Relaxed structures: PtBi2

The crystal structure of PtBi2 was changed from P31m to Pa-3 or C2/m. The composition was held, and the atoms and the lattice relaxed within each structure's symmetry.

PtBi2 (P31m), relaxed in LAK (VASP):
{"group": "P31m", "cell": {"a": 6.82, "c": 6.63}, "sites": [["Bi", "1a", 0, 0, 0.3093], ["Bi", "2b", "1/3", "2/3", 0.2036], ["Bi", "3c", 0, 0.6178, 0.7468], ["Pt", "3c", 0, 0.2744, 0.0005]]}

PtBi2 (Pa-3), relaxed in r2SCAN (our DFT code):
{"group": "Pa-3", "cell": {"a": 6.77}, "sites": [["Bi", "8c", 0.1291, 0.6291, 0.8709], ["Pt", "4a", 0, 0, 0]]}

PtBi2 (Pa-3), relaxed in LAK (VASP):
{"group": "Pa-3", "cell": {"a": 6.94}, "sites": [["Bi", "8c", 0.1283, 0.6283, 0.8717], ["Pt", "4a", 0, 0, 0]]}

PtBi2 (P-3m1), relaxed in r2SCAN (our DFT code):
{"group": "P-3m1", "cell": {"a": 4.166, "c": 5.525}, "sites": [["Bi", "2d", "1/3", "2/3", 0.7517], ["Pt", "1a", 0, 0, 0]]}

PtBi2 (P-3m1), relaxed in PBE (our DFT code):
{"group": "P-3m1", "cell": {"a": 4.205, "c": 5.548}, "sites": [["Bi", "2d", "1/3", "2/3", 0.7503], ["Pt", "1a", 0, 0, 0]]}

PtBi2 (P-3m1), relaxed in LAK (VASP):
{"group": "P-3m1", "cell": {"a": 4.35, "c": 5.749}, "sites": [["Bi", "2d", "1/3", "2/3", 0.2222], ["Pt", "1a", 0, 0, 0]]}
